Crystal record: TiPtGe2 (Pmc21)

The starting structure is that of PtSi (Pnma), with Si replaced by Ge and half of the Pt replaced by Ti in one ordered arrangement.

Method
VASP relaxed the cell in PBE, with PBE PAW potentials (Ti_sv, Ge_d, Pt), a 500 eV cutoff, Gaussian smearing of 0.1 eV.

Computing times, on virtual CPUs of a shared server
Method | k-points | One run
PBE (VASP) | 11×6×7 | 4.1 min on 2 CPUs
One run is the wall time to compute the 8-atom cell from scratch, at fixed geometry with those k-points, plus any analysis of its bands, orbitals and charges, which differs between methods.

The density of states is a broadened average over interpolated bands, and can be 20% or more from the value at the Fermi level itself.

Structure
The crystal is orthorhombic (Pmc21). Its primitive cell in POSCAR format:
TiPtGe2
1.0
3.4564 0 0
0 6.4621 0
0 0 6.0903
Ti Ge Pt
2 4 2
Direct
0.5 0.4373 0.4924
0.5 0.5627 0.9924
0.5 0.8271 0.3184
0 0.6889 0.6804
0.5 0.1729 0.8184
0 0.3111 0.1804
0 0.0706 0.5087
0 0.9294 0.0087

Properties
Method | Formation energy (eV/atom) | Volume per atom (Å³) | Density of states at E_F (states/eV per atom)
PBE | −0.449 | 17.00 | 0.60

It has no band gap in PBE. The machine-learned potential SevenNet-0 has no result, as it relaxes the parent to another structure.